Relaxed structures: MgZn3O4

One point defect at a time was put into MgZn3O4: Zn-on-Mg antisite; Zn vacancy (site 3 of 3); Zn interstitial. The perfect cell has 32 atoms. Its lattice was held, and the atoms relaxed.

MgZn3O4 (R3m), relaxed in PBE (VASP):
{"group": "R3m", "cell": {"a": 3.272, "c": 31.946}, "sites": [["Mg", "3a", 0, 0, 0.4993], ["O", "3a", 0, 0, 0.0628], ["O", "3a", 0, 0, 0.3125], ["O", "3a", 0, 0, 0.5616], ["O", "3a", 0, 0, 0.8134], ["Zn", "3a", 0, 0, 0], ["Zn", "3a", 0, 0, 0.2498], ["Zn", "3a", 0, 0, 0.7506]]}

A neutral Zn-on-Mg antisite in MgZn3O4 (R3m), 32-atom cell, relaxed in PBE (VASP):
{"group": "R3m", "cell": {"a": 6.543, "c": 31.946}, "sites": [["Mg", "9b", 0.1674, 0.3349, 0.3338], ["O", "3a", 0, 0, 0.1875], ["O", "3a", 0, 0, 0.4373], ["O", "3a", 0, 0, 0.6867], ["O", "3a", 0, 0, 0.9377], ["O", "9b", 0, 0.5, 0.9383], ["O", "9b", 0.0001, 0.5, 0.1875], ["O", "9b", 0.0002, 0.5001, 0.4373], ["O", "9b", 0.1684, 0.3369, 0.0203], ["Zn", "3a", 0, 0, 0.0008], ["Zn", "3a", 0, 0, 0.2501], ["Zn", "3a", 0, 0, 0.4999], ["Zn", "3a", 0, 0, 0.7494], ["Zn", "9b", 0.0001, 0.5001, 0.5], ["Zn", "9b", 0.0005, 0.5003, 0.7496], ["Zn", "9b", 0.001, 0.5005, 0.2501]]}

A neutral Zn vacancy (site 3 of 3) in MgZn3O4 (R3m), 32-atom cell, spin-polarized, relaxed in PBE (VASP):
{"group": "R3m", "cell": {"a": 6.543, "c": 31.946}, "sites": [["Mg", "3a", 0, 0, 0.5012], ["Mg", "9b", 0.0005, 0.5002, 0.5012], ["O", "3a", 0, 0, 0.1792], ["O", "3a", 0, 0, 0.4386], ["O", "3a", 0, 0, 0.6884], ["O", "3a", 0, 0, 0.9373], ["O", "9b", 0.0016, 0.5008, 0.438], ["O", "9b", 0.167, 0.334, 0.021], ["O", "9b", 0.167, 0.334, 0.5202], ["O", "9b", 0.1806, 0.3611, 0.2721], ["Zn", "3a", 0, 0, 0.0001], ["Zn", "3a", 0, 0, 0.7505], ["Zn", "9b", 0.0003, 0.5002, 0.9996], ["Zn", "9b", 0.0005, 0.5003, 0.7507], ["Zn", "9b", 0.1672, 0.3344, 0.5824]]}

A neutral Zn interstitial in MgZn3O4 (R3m), 32-atom cell, relaxed in PBE (VASP):
{"group": "R3m", "cell": {"a": 6.543, "c": 31.946}, "sites": [["Mg", "3a", 0, 0, 0.002], ["Mg", "9b", 0.0013, 0.5006, 0.0027], ["O", "3a", 0, 0, 0.188], ["O", "3a", 0, 0, 0.4358], ["O", "3a", 0, 0, 0.6864], ["O", "3a", 0, 0, 0.9397], ["O", "9b", 0.0007, 0.5003, 0.6864], ["O", "9b", 0.0049, 0.5024, 0.1879], ["O", "9b", 0.007, 0.5035, 0.941], ["O", "9b", 0.1676, 0.3352, 0.7678], ["Zn", "3a", 0, 0, 0.2502], ["Zn", "3a", 0, 0, 0.4979], ["Zn", "3a", 0, 0, 0.7491], ["Zn", "3a", 0, 0, 0.8761], ["Zn", "9b", 0.0274, 0.5137, 0.2541], ["Zn", "9b", 0.1681, 0.3361, 0.0816], ["Zn", "9b", 0.1766, 0.3533, 0.8286]]}
